Relaxed structures: Hf3TiTe8

Biaxial strain was applied to Hf3TiTe8 in the (001) plane. Positive strain is tensile. Indices refer to the conventional cell of the ordered crystal (P2/m). On the hexagonal axes of the simpler crystal in which Ti and Hf aren't told apart, (001) is of the type {0001}. The atoms and the rest of the lattice relaxed, so that the only stress is the imposed one.

Hf3TiTe8 (P2/m), -1.5% biaxial strain in the (001) plane, relaxed in PBE+D3(BJ) (GPAW):
{"group": "P2/m", "cell": {"a": 6.56, "b": 3.778, "c": 13.052, "beta": 90.19}, "sites": [["Hf", "1a", 0, 0, 0], ["Hf", "1c", 0, 0, 0.5], ["Hf", "1e", 0.5, 0.5, 0], ["Te", "2m", 0.3339, 0, 0.1402], ["Te", "2m", 0.342, 0, 0.6333], ["Te", "2n", 0.1665, 0.5, 0.8591], ["Te", "2n", 0.1742, 0.5, 0.3632], ["Ti", "1h", 0.5, 0.5, 0.5]]}

Hf3TiTe8 (P2/m), -0.75% biaxial strain in the (001) plane, relaxed in PBE+D3(BJ) (GPAW):
{"group": "P2/m", "cell": {"a": 6.61, "b": 3.807, "c": 12.998, "beta": 90.17}, "sites": [["Hf", "1a", 0, 0, 0], ["Hf", "1c", 0, 0, 0.5], ["Hf", "1e", 0.5, 0.5, 0], ["Te", "2m", 0.3339, 0, 0.1398], ["Te", "2m", 0.3419, 0, 0.6329], ["Te", "2n", 0.1665, 0.5, 0.8595], ["Te", "2n", 0.1743, 0.5, 0.3636], ["Ti", "1h", 0.5, 0.5, 0.5]]}

Hf3TiTe8 (P2/m), +0.75% biaxial strain in the (001) plane, relaxed in PBE+D3(BJ) (GPAW):
{"group": "P2/m", "cell": {"a": 6.71, "b": 3.864, "c": 12.912, "beta": 90.16}, "sites": [["Hf", "1a", 0, 0, 0], ["Hf", "1c", 0, 0, 0.5], ["Hf", "1e", 0.5, 0.5, 0], ["Te", "2m", 0.3339, 0, 0.1388], ["Te", "2m", 0.342, 0, 0.6319], ["Te", "2n", 0.1665, 0.5, 0.8606], ["Te", "2n", 0.1745, 0.5, 0.3647], ["Ti", "1h", 0.5, 0.5, 0.5]]}

Hf3TiTe8 (P2/m), +1.5% biaxial strain in the (001) plane, relaxed in PBE+D3(BJ) (GPAW):
{"group": "P2/m", "cell": {"a": 6.76, "b": 3.893, "c": 12.866, "beta": 90.16}, "sites": [["Hf", "1a", 0, 0, 0], ["Hf", "1c", 0, 0, 0.5], ["Hf", "1e", 0.5, 0.5, 0], ["Te", "2m", 0.3339, 0, 0.1383], ["Te", "2m", 0.342, 0, 0.6314], ["Te", "2n", 0.1665, 0.5, 0.8611], ["Te", "2n", 0.1744, 0.5, 0.3652], ["Ti", "1h", 0.5, 0.5, 0.5]]}

Hf3TiTe8 (P2/m), +1.5% biaxial strain in the (001) plane, other dimensions held, relaxed in PBE+D3(BJ) (GPAW):
{"group": "P2/m", "cell": {"a": 6.76, "b": 3.893, "c": 12.953, "beta": 90.16}, "sites": [["Hf", "1a", 0, 0, 0], ["Hf", "1c", 0, 0, 0.5], ["Hf", "1e", 0.5, 0.5, 0], ["Te", "2m", 0.3339, 0, 0.1376], ["Te", "2m", 0.3419, 0, 0.6308], ["Te", "2n", 0.1665, 0.5, 0.8618], ["Te", "2n", 0.1744, 0.5, 0.3658], ["Ti", "1h", 0.5, 0.5, 0.5]]}
